Relaxed structures: TiSiO4

One point defect at a time was put into TiSiO4: O vacancy (next to 2 Si and 1 Ti); Si vacancy; O interstitial. The perfect cell has 24 atoms. Its lattice was held, and the atoms relaxed.

A neutral O vacancy (next to 2 Si and 1 Ti) in TiSiO4 (Cmmm), 24-atom cell, relaxed in PBE (Quantum ESPRESSO):
{"group": "Imm2", "cell": {"a": 6.298, "b": 11.214, "c": 6.363}, "sites": [["O", "2a", 0, 0, 0.3151], ["O", "2a", 0, 0, 0.6832], ["O", "2b", 0, 0.5, 0.3466], ["O", "4d", 0, 0.2388, 0.6773], ["O", "4d", 0, 0.2407, 0.3064], ["O", "8e", 0.2065, 0.3788, 0.9923], ["O", "8e", 0.2332, 0.1234, 0.0132], ["Si", "4d", 0, 0.1184, 0.4951], ["Si", "4d", 0, 0.3531, 0.4812], ["Ti", "2a", 0, 0, 0.9995], ["Ti", "2b", 0, 0.5, 0.0535], ["Ti", "4d", 0, 0.2425, 0.9887]]}

A neutral Si vacancy in TiSiO4 (Cmmm), 24-atom cell, spin-polarized, relaxed in PBE (Quantum ESPRESSO):
{"group": "C2/m", "cell": {"a": 12.894, "b": 6.298, "c": 6.363, "beta": 119.57}, "sites": [["O", "4g", 0, 0.1988, 0], ["O", "4h", 0, 0.2946, 0.5], ["O", "4i", 0.1163, 0, 0.7998], ["O", "4i", 0.1208, 0, 0.4406], ["O", "4i", 0.1505, 0.5, 0.3223], ["O", "4i", 0.1592, 0.5, 0.9332], ["O", "8j", 0.2453, 0.2862, 0.7549], ["Si", "2c", 0, 0, 0.5], ["Si", "4i", 0.2383, 0, 0.7492], ["Ti", "4i", 0.1164, 0, 0.1173], ["Ti", "4i", 0.1222, 0.5, 0.5708]]}

A neutral O interstitial in TiSiO4 (Cmmm), 24-atom cell, relaxed in PBE (Quantum ESPRESSO):
25
Lattice="6.2976 0 0 0 -6.3629 0 -3.1488 3.1815 -5.6071" pbc="T T T"
O 0.084 -2.062 -5.572
O 0.056 1.983 -5.566
Si 3.202 -0.098 -4.389
O -1.776 -3.013 -4.305
O -1.228 -0.158 -4.312
Si 0.034 -3.17 -4.204
O 1.862 -3.171 -4.206
O 1.402 0.005 -4.226
O 3.61 1.33 -3.41
O 0.043 -4.339 -2.843
Ti 3.186 -3.115 -2.832
O 0.042 -2.014 -2.843
O 3.19 -1.073 -2.843
Ti 0.038 -0.02 -2.832
O 2.771 -5.035 -2.275
Si 0.053 -3.169 -1.481
O 4.519 -3.171 -1.485
O 4.979 0.004 -1.463
O 1.861 -3.01 -1.383
O 1.309 -0.157 -1.379
Si 3.179 -0.099 -1.297
O 0.028 -4.38 -0.12
O 0 -2.062 -0.114
Ti 3.211 -3.253 -0.046
Ti 0.03 -0.07 -0.011
